Relaxed structures: Pb3Si5

In Pb3Si5, every Pb atom was replaced by C or Ge. Each began in the structure of Pb3Si5, and the atoms and the lattice relaxed within its symmetry.

Ge3Si5 (Amm2), held on the lattice of Pb3Si5, relaxed in PBEsol:
{"group": "Amm2", "cell": {"a": 3.947, "b": 8.609, "c": 12.457}, "sites": [["Ge", "2a", 0, 0, 0.2505], ["Ge", "2a", 0, 0, 0.7554], ["Ge", "2b", 0.5, 0, 0.6207], ["Si", "2b", 0.5, 0, 0.1204], ["Si", "4d", 0, 0.2484, 0.8772], ["Si", "4e", 0.5, 0.2458, 0.9993]]}
